Relaxed structures: Sb

Films of Sb with (11-20) faces were cut to different thicknesses. Each has the bulk's composition, and bare surfaces. The in-plane lattice was held at the bulk's, and all atoms relaxed.

The (11-20) surface of Sb (R-3m), 6.5 Å film, relaxed in PBEsol (VASP):
6
Lattice="6.2033 0.0003 0 -0.1746 4.4442 0 0 0 17.3245" pbc="T T F"
Sb 1.346 0.047 6.622
Sb 4.682 4.398 6.622
Sb 4.506 2.185 8.662
Sb 1.523 2.259 8.662
Sb 1.346 0.047 10.702
Sb 4.682 4.398 10.702

The (11-20) surface of Sb (R-3m), 10.8 Å film, relaxed in PBEsol (VASP):
10
Lattice="6.2033 0.0003 0 -0.1746 4.4442 0 0 0 21.6491" pbc="T T F"
Sb 1.384 0.047 6.638
Sb 4.645 4.398 6.638
Sb 4.487 2.19 8.599
Sb 1.542 2.254 8.599
Sb 1.385 0.048 10.825
Sb 4.644 4.396 10.825
Sb 4.487 2.19 13.05
Sb 1.542 2.254 13.05
Sb 1.384 0.047 15.011
Sb 4.645 4.398 15.011

The (11-20) surface of Sb (R-3m), 15.1 Å film, relaxed in PBEsol (VASP):
14
Lattice="6.2033 0.0003 0 -0.1746 4.4442 0 0 0 25.9736" pbc="T T F"
Sb 1.401 0.047 6.656
Sb 4.628 4.397 6.656
Sb 4.479 2.194 8.584
Sb 1.55 2.25 8.584
Sb 1.409 0.05 10.888
Sb 4.619 4.395 10.888
Sb 1.554 2.245 12.987
Sb 4.475 2.2 12.987
Sb 1.409 0.05 15.086
Sb 4.619 4.395 15.086
Sb 4.479 2.194 17.39
Sb 1.55 2.25 17.39
Sb 1.401 0.047 19.318
Sb 4.628 4.397 19.318

The (11-20) surface of Sb (R-3m), 19.5 Å film, relaxed in PBEsol (VASP):
18
Lattice="6.2033 0.0003 0 -0.1746 4.4442 0 0 0 30.2982" pbc="T T F"
Sb 1.406 0.042 6.672
Sb 4.622 4.403 6.672
Sb 1.555 2.238 8.589
Sb 4.474 2.207 8.589
Sb 1.418 0.055 10.926
Sb 4.611 4.39 10.926
Sb 1.561 2.234 12.976
Sb 4.468 2.21 12.976
Sb 1.42 0.056 15.149
Sb 4.609 4.388 15.149
Sb 1.561 2.234 17.322
Sb 4.468 2.21 17.322
Sb 1.418 0.055 19.372
Sb 4.611 4.39 19.372
Sb 1.555 2.238 21.709
Sb 4.474 2.207 21.709
Sb 1.406 0.042 23.627
Sb 4.622 4.403 23.627
